Relaxed structures: In2GaAlSb4

In In2GaAlSb4, every Sb atom was replaced by P or As. Each began in the structure of In2GaAlSb4, and the atoms and the lattice relaxed within its symmetry.

In2GaAlSb4 (I-42m), relaxed in r2SCAN (our DFT code):
{"group": "I-42m", "cell": {"a": 6.343, "c": 12.749}, "sites": [["Al", "2b", 0, 0, 0.5], ["Ga", "2a", 0, 0, 0], ["In", "4d", 0, 0.5, 0.25], ["Sb", "8i", 0.2491, 0.2491, 0.1165]]}

In2GaAlSb4 (I-42m), relaxed in LDA (SIESTA):
{"group": "I-42m", "cell": {"a": 6.284, "c": 12.606}, "sites": [["Al", "2b", 0, 0, 0.5], ["Ga", "2a", 0, 0, 0], ["In", "4d", 0, 0.5, 0.25], ["Sb", "8i", 0.2489, 0.2489, 0.1168]]}

In2GaAlP4 (I-42m), relaxed in r2SCAN (our DFT code):
{"group": "I-42m", "cell": {"a": 5.669, "c": 11.417}, "sites": [["Al", "2b", 0, 0, 0.5], ["Ga", "2a", 0, 0, 0], ["In", "4d", 0, 0.5, 0.25], ["P", "8i", 0.25, 0.25, 0.6141]]}

In2GaAlP4 (I-42m), relaxed in PBEsol (our DFT code):
{"group": "I-42m", "cell": {"a": 5.653, "c": 11.363}, "sites": [["Al", "2b", 0, 0, 0.5], ["Ga", "2a", 0, 0, 0], ["In", "4d", 0, 0.5, 0.25], ["P", "8i", 0.2497, 0.2497, 0.1143]]}

In2GaAlP4 (I-42m), relaxed in LDA (SIESTA):
{"group": "I-42m", "cell": {"a": 5.634, "c": 11.319}, "sites": [["Al", "2b", 0, 0, 0.5], ["Ga", "2a", 0, 0, 0], ["In", "4d", 0, 0.5, 0.25], ["P", "8i", 0.2499, 0.2499, 0.1144]]}

In2GaAlAs4 (I-42m), relaxed in LDA (SIESTA):
{"group": "I-42m", "cell": {"a": 5.845, "c": 11.737}, "sites": [["Al", "2b", 0, 0, 0.5], ["As", "8i", 0.2499, 0.2499, 0.6151], ["Ga", "2a", 0, 0, 0], ["In", "4d", 0, 0.5, 0.25]]}

In2GaAlAs4 (I-42m), held on the lattice of In2GaAlSb4, relaxed in r2SCAN (our DFT code):
{"group": "I-42m", "cell": {"a": 6.343, "c": 12.749}, "sites": [["Al", "2b", 0, 0, 0.5], ["As", "8i", 0.2484, 0.2484, 0.6162], ["Ga", "2a", 0, 0, 0], ["In", "4d", 0, 0.5, 0.25]]}

In2GaAlAs4 (I-42m), held on the lattice of In2GaAlSb4, relaxed in PBEsol (our DFT code):
{"group": "I-42m", "cell": {"a": 6.316, "c": 12.678}, "sites": [["Al", "2b", 0, 0, 0.5], ["As", "8i", 0.2489, 0.2489, 0.6163], ["Ga", "2a", 0, 0, 0], ["In", "4d", 0, 0.5, 0.25]]}

In2GaAlAs4 (I-42m), held on the lattice of In2GaAlSb4, relaxed in LDA (SIESTA):
{"group": "I-42m", "cell": {"a": 6.284, "c": 12.606}, "sites": [["Al", "2b", 0, 0, 0.5], ["As", "8i", 0.249, 0.249, 0.6165], ["Ga", "2a", 0, 0, 0], ["In", "4d", 0, 0.5, 0.25]]}
